Relaxed structures: LaP3O9

One point defect at a time was put into LaP3O9: O vacancy (site 1 of 5); O vacancy (site 4 of 5). The perfect cell has 26 atoms. Its lattice was held, and the atoms relaxed.

LaP3O9 (C2221), relaxed in r2SCAN (VASP):
{"group": "C222_1", "cell": {"a": 8.666, "b": 11.299, "c": 7.4}, "sites": [["La", "4a", 0.1265, 0, 0.5], ["O", "4b", 0, 0.3752, 0.75], ["O", "8c", 0.0227, 0.1974, 0.5416], ["O", "8c", 0.138, 0.3918, 0.4605], ["O", "8c", 0.1502, 0.3726, 0.0358], ["O", "8c", 0.157, 0.0191, 0.1661], ["P", "4a", 0.2471, 0.5, 0.5], ["P", "8c", 0.0078, 0.3259, 0.9517]]}

A neutral O vacancy (site 1 of 5) in LaP3O9 (C2221), 26-atom cell, relaxed in r2SCAN (VASP):
25
Lattice="4.3331 -5.6496 0 4.3331 5.6496 0 0 0 7.4002" pbc="T T T"
La 7.45 -0.149 0.019
P 2.387 0.224 0.093
P 4.152 1.662 0.244
O 5.6 -1.723 0.428
O 3.158 -1.154 0.356
O 1.444 0.369 1.265
O 4.423 1.415 1.813
O 7.311 0.211 2.451
O 4.627 3.508 3.236
P 4.339 2.057 3.267
O 5.556 -1.164 3.504
O 3.069 -1.338 3.584
La 1.174 0.102 3.724
P 6.51 0.063 3.713
O 3.095 1.592 3.922
O 4.532 -3.377 3.972
O 5.592 1.315 3.958
P 4.305 -1.929 4.143
O 7.37 -0.13 4.932
O 4.434 -1.503 5.664
O 1.654 0.142 6.181
O 5.308 1.001 6.965
O 3.831 -3.467 7.17
P 4.32 -2.066 7.156
O 3.888 3.103 7.37

A neutral O vacancy (site 1 of 5) in LaP3O9 (C2221), 26-atom cell, relaxed in PBEsol (Quantum ESPRESSO):
25
Lattice="4.3215 -5.6557 0 4.3215 5.6557 0 0 0 7.4222" pbc="T T T"
La 7.435 -0.135 0.018
P 2.366 0.227 0.09
P 4.145 1.673 0.246
O 5.608 -1.702 0.415
O 3.135 -1.165 0.376
O 1.409 0.372 1.27
O 4.424 1.399 1.823
O 7.319 0.213 2.456
P 4.321 2.055 3.282
O 4.614 3.517 3.259
O 5.559 -1.192 3.493
O 3.047 -1.337 3.569
La 1.164 0.099 3.731
P 6.507 0.054 3.726
O 3.06 1.586 3.932
O 4.505 -3.4 4.001
O 5.579 1.31 3.997
P 4.284 -1.935 4.149
O 7.375 -0.144 4.956
O 4.407 -1.472 5.673
O 1.629 0.137 6.189
O 5.313 1.012 6.982
O 3.836 -3.478 7.184
P 4.314 -2.06 7.171
O 3.88 3.129 7.405

A neutral O vacancy (site 4 of 5) in LaP3O9 (C2221), 26-atom cell, relaxed in r2SCAN (VASP):
25
Lattice="4.3331 -5.6496 0 4.3331 5.6496 0 0 0 7.4002" pbc="T T T"
P 2.18 -0.05 0.029
O 5.604 -1.448 0.139
O 3.103 -1.301 0.27
O 4.066 3.404 0.349
P 4.355 1.958 0.479
O 1.32 0.153 1.241
O 4.185 1.449 1.97
O 3.164 -1.249 3.288
O 5.672 -1.315 3.466
P 4.274 2.009 3.472
O 4.666 3.441 3.46
P 6.571 0.048 3.557
La 1.195 0.057 3.74
O 4.413 -3.416 3.803
P 4.305 -1.941 3.94
O 5.444 1.133 4.08
O 2.998 1.626 4.132
O 7.405 -0.133 4.849
O 4.21 -1.501 5.481
O 1.361 -0.228 6.182
P 4.358 -2.017 6.97
O 4.142 -3.477 7.064
La 7.535 -0.039 7.249
O 3.156 1.157 7.175
O 5.646 1.451 7.354

A neutral O vacancy (site 4 of 5) in LaP3O9 (C2221), 26-atom cell, relaxed in PBEsol (Quantum ESPRESSO):
25
Lattice="4.3215 -5.6557 0 4.3215 5.6557 0 0 0 7.4222" pbc="T T T"
P 2.17 -0.042 0.031
O 5.618 -1.436 0.111
O 3.096 -1.302 0.297
O 4.073 3.425 0.372
P 4.364 1.965 0.485
O 1.294 0.166 1.249
O 4.192 1.422 1.978
O 3.128 -1.26 3.278
O 5.66 -1.327 3.468
P 4.255 2.008 3.486
O 4.636 3.456 3.472
P 6.564 0.053 3.575
La 1.184 0.048 3.748
O 4.389 -3.441 3.817
P 4.278 -1.952 3.945
O 5.431 1.141 4.13
O 2.961 1.613 4.135
O 7.404 -0.142 4.879
O 4.16 -1.488 5.491
O 1.344 -0.228 6.194
P 4.352 -2.014 6.984
O 4.143 -3.488 7.086
O 3.148 1.176 7.18
La 7.537 -0.036 7.255
O 5.663 1.453 7.372
